Relaxed structures: RuNiSi2

In RuNiSi2, every Ni atom was replaced by Co or Pd. Each began in the structure of RuNiSi2, and the atoms and the lattice relaxed within its symmetry.

RuPdSi2 (P21), held on the lattice of RuNiSi2, relaxed in PBEsol (Quantum ESPRESSO):
{"group": "P2_1", "cell": {"a": 4.557, "b": 4.599, "c": 4.558, "beta": 90.01}, "sites": [["Pd", "2a", 0.4105, 0.1524, 0.352], ["Ru", "2a", 0.1108, 0.3447, 0.8456], ["Si", "2a", 0.0824, 0.8426, 0.6573], ["Si", "2a", 0.3934, 0.6603, 0.1511]]}
